Tetragonal LaMn2Sn2 from first principles

This crystal was modelled from LuMn2Ge2 (I4/mmm) by replacing Ge by Sn, then replacing Lu by La.

The geometry is from PBEsol (VASP, 500 eV cutoff) under symmetry constraints. Values from the machine-learned potential MACE-MPA-0 follow a separate relaxation.

Computing times, on virtual CPUs of a shared Intel Xeon server
Method | k-points | One run
PBEsol (VASP) | 10×10×10 | not given
MS-PBEl (VASP) | 10×10×10 | not given
r2SCAN (VASP) | 10×10×10 | not given
MACE-MPA-0 | n/a | under 1 s on 1 CPU
PBEsol+DMFT (w2dynamics) | 10×10×10 | 6.5 min on 8 CPUs
One run is the wall time to compute the 5-atom cell from scratch, at fixed geometry with those k-points, plus any analysis of its bands, orbitals and charges, which differs between methods. DMFT's k-points and times are for primitive cells, which can have fewer atoms, and one run covers its bands and all the iterations of its loop.

The formation energy's elemental references include antiferromagnetic fcc Mn. The anisotropy is the energy with the spins across an axis, as a mean over such directions, less that with them along it. Here that axis is the crystal's main axis of symmetry. It is the spin-orbit part alone, with no dipolar or shape energy, for a perfectly ordered crystal at 0 K, from the magnetic force theorem on a finer k-mesh than the one listed (in the first method, 15×15×15). In tests on 17 metals, PBEsol gave the measured sign for 16, but came within a factor of two for only 10. Bulk LaMn2Sn2 was computed with parallel spins. At its relaxed geometry under PBEsol, the lower of two antiparallel starts ends about 90 meV per magnetic atom lower, so the moment, gap and stability given are not the ground state's.

The crystal is tetragonal (I4/mmm). Its primitive cell in POSCAR format:
LaMn2Sn2
1.0
-4.3893 0 0
0 4.3893 0
2.1947 -2.1947 -5.8075
Mn Sn La
2 2 1
Direct
0.75 0.25 0.5
0.25 0.75 0.5
0.6228 0.6228 0.2456
0.3772 0.3772 0.7544
0 0 0

At 0 K, MACE-MPA-0 finds no imaginary vibration in a supercell of 40 atoms.

Method | Formation energy (eV/atom) | Spin moment per atom (μB) | Volume per atom (Å³) | Magnetocrystalline anisotropy (positive for an easy axis), in meV/atom
PBEsol | −0.197 | 1.40 | 22.38 | 0.051
MACE-MPA-0 | −0.276 | n/a | 23.08 | n/a

It has no band gap in PBEsol, and the states at the Fermi level are mainly Mn d. r2SCAN in the program VASP disagrees on the formation energy, giving −0.478 eV/atom. LDA in the program GPAW disagrees on the magnetocrystalline anisotropy (positive for an easy axis), giving 0.121 meV/atom. Dynamical mean-field theory (PBEsol+DMFT in w2dynamics; U = 6 eV and J = 0.76 eV on Mn d; no 4f states) describes the paramagnet at 600 K. Such results depend on U and J. The paramagnet is a bad metal, in which d electrons of Mn scatter too strongly to form quasiparticles, so it has no mass enhancement. It has unscreened d moments of up to 3.5 μB.